Relaxed structures: Sn2GeSiO8

One point defect at a time was put into Sn2GeSiO8: O vacancy (next to 1 Ge, 1 Si and 1 Sn); O vacancy (next to 1 Ge and 2 Sn); H interstitial. The perfect cell has 24 atoms. Its lattice was held, and the atoms relaxed.

A neutral O vacancy (next to 1 Ge, 1 Si and 1 Sn) in Sn2GeSiO8 (Cmmm), 24-atom cell, relaxed in PBEsol (VASP):
23
Lattice="0 6.3622 0 -6.4912 0 0 3.2456 -3.1811 6.021" pbc="T T T"
Si -3.208 3.181 0.027
O -3.243 1.378 0.069
O -3.243 4.985 0.069
O -0.855 0 1.41
O -4.406 3.181 1.436
O -2.045 3.181 1.419
Sn -4.03 0 1.52
Sn -0.003 3.181 1.481
O -3.177 -1.323 2.964
O -3.177 1.323 2.964
O 0.058 1.865 3.036
Ge -3.207 3.181 2.957
O 0.058 4.497 3.036
Ge -0.042 0 3.075
Sn -3.193 0 4.494
O 2.049 3.181 4.548
O -1.132 0 4.594
O 1.207 0 4.648
O -2.093 3.181 4.569
Sn -0.005 3.181 4.613
Si 3.11 3.181 5.881
O -3.146 -1.407 6.005
O -3.146 1.407 6.005

A neutral H interstitial in Sn2GeSiO8 (Cmmm), 24-atom cell, relaxed in PBEsol (VASP):
25
Lattice="0 6.3622 0 -6.4912 0 0 3.2456 -3.1811 6.021" pbc="T T T"
O -3.17 1.424 0.032
O -0.136 1.753 0.012
O -6.44 4.566 0.025
O -3.362 4.988 0.042
Si -3.251 3.207 0.061
O -1.338 -0.207 1.286
H -1.453 5.16 1.304
O -5.458 0.069 1.396
Sn -3.467 0.073 1.492
O -4.386 3.12 1.476
Sn 0.053 3.113 1.503
O -2.049 3.327 1.454
O -3.321 -1.286 3.011
O -3.165 1.338 3.029
O -0.119 1.83 3.047
Ge -3.22 3.207 3.029
O 0.016 4.496 3.018
Ge 0.007 -0.012 3.187
Sn -3.241 0.001 4.569
O 2.087 3.125 4.565
O -2.075 3.246 4.599
Sn 0.016 3.186 4.571
O -1.193 -0.057 4.719
O 1.175 0.073 4.69
Si -3.247 3.172 5.952
